Orthorhombic CsV3F10 from first principles

The starting structure is that of CsSc3F10 (Pmma), with Sc replaced by V.

Method
VASP relaxed the atoms and the lattice in PBE+U, with PBE PAW potentials (F, V_pv, Cs_sv), a 520 eV cutoff, Gaussian smearing of 0.05 eV, U = 3.25 eV on V d and 3×3×4 k-points along the computed cell's own vectors. r2SCAN was run once at that geometry, with no U, from the same starting spins. The spins are collinear and spin–orbit coupling is left out, so no moment has an orbital part. An atom's moment is the part within a sphere round it, so the atoms' moments needn't add up to the cell's. In a test, such moments on V to Ni lay typically 0.2 to 0.4 μB from measured ordered moments. In a test, a search of spin orders like the one below ended with antiparallel spins for three in four known antiferromagnets, and with parallel ones for seven in eight ferromagnets.

Computing times, on virtual CPUs of a shared Intel Xeon server
Method | k-points | Work | Runs | Total CPU time
PBE+U (VASP) | 3×3×4 | 1 cell of 28 atoms, relaxed | 14 | 12 h
r2SCAN (VASP) | 3×3×4 | 1 cell of 28 atoms, fixed geometry | 1 | 1.9 h
A total includes any relaxation, mostly from another method's geometry, and further runs for band edges, spin states, other properties or references, whose cells and meshes can differ.

The PBE+U formation energy is against the pure elements, each relaxed by the same method but with no U on V. It includes the fitted corrections of Wang et al. (2021) that the Materials Project uses: −0.462 eV for each F and −1.700 eV for each V. In a test on known compounds, such values lay typically 0.05 eV per atom from measured enthalpies, and over 0.18 in one case of ten. It doesn't show whether the crystal is stable against other compounds.

Structure
The crystal is orthorhombic (Pmma). Its 28-atom cell in JSON:
{"lattice_angstrom": [[7.955, 0.0, 0.0], [0.0, 7.4015, 0.0], [0.0, 0.0, 6.7342]], "species": ["F", "F", "F", "F", "F", "F", "F", "F", "F", "F", "F", "F", "F", "F", "F", "F", "F", "F", "F", "F", "V", "V", "V", "V", "V", "V", "Cs", "Cs"], "fractional": [[0.453, 0.5, 0.8392], [0.953, 0.5, 0.1608], [0.547, 0.5, 0.1608], [0.047, 0.5, 0.8392], [0.5, 0.0, 0.0], [0.0, 0.0, 0.0], [0.0138, 0.1974, 0.6984], [0.5138, 0.8026, 0.3016], [0.9862, 0.1974, 0.3016], [0.4862, 0.8026, 0.6984], [0.75, 0.2686, 0.9542], [0.25, 0.7314, 0.0458], [0.25, 0.2686, 0.0458], [0.75, 0.7314, 0.9542], [0.75, 0.0, 0.5213], [0.25, 0.0, 0.4787], [0.4862, 0.1974, 0.6984], [0.9862, 0.8026, 0.3016], [0.5138, 0.1974, 0.3016], [0.0138, 0.8026, 0.6984], [0.5, 0.0, 0.5], [0.0, 0.0, 0.5], [0.5, 0.7315, 0.0], [0.0, 0.2685, 0.0], [0.5, 0.2685, 0.0], [0.0, 0.7315, 0.0], [0.75, 0.5, 0.5346], [0.25, 0.5, 0.4654]]}

Spin moments in μB, in the same order of atoms:
PBE+U: 0.00 0.00 0.00 0.00 0.00 0.00 0.00 0.00 0.00 0.00 0.00 0.00 0.00 0.00 0.00 0.00 0.00 0.00 0.00 0.00 1.89 −1.89 1.90 1.89 −1.89 −1.90 0.00 0.00
r2SCAN: 0.00 0.00 0.00 0.00 0.00 0.00 −0.01 0.00 −0.01 0.00 0.00 0.00 0.00 0.00 0.00 0.00 0.01 0.00 0.01 0.00 1.85 −1.85 1.86 1.85 −1.85 −1.86 0.00 0.00

Results
Property | Method and value
Net spin moment of the 28-atom cell | PBE+U gives 0.00 μB, r2SCAN gives 0.00 μB
Formation energy | PBE+U gives −3.200 eV/atom
Volume | PBE+U gives 14.16 Å³ per atom

In PBE+U the state given has antiparallel spins that cancel, and a gap at the computed k-points. Its spins started with sizes of 3 μB on V. The crystal was first relaxed from a start with parallel spins, and two other patterns of signs were then tried at that geometry. The lower lay 166 meV per atom of V below the first state, so it was relaxed in its turn and is the one given. The first had parallel spins, with a net moment of 12.00 μB for this cell. An order that wasn't tried may lie lower. The relaxation kept the symmetry of the atoms and their starting spins. Any distortions of under 0.02 Å were then averaged out.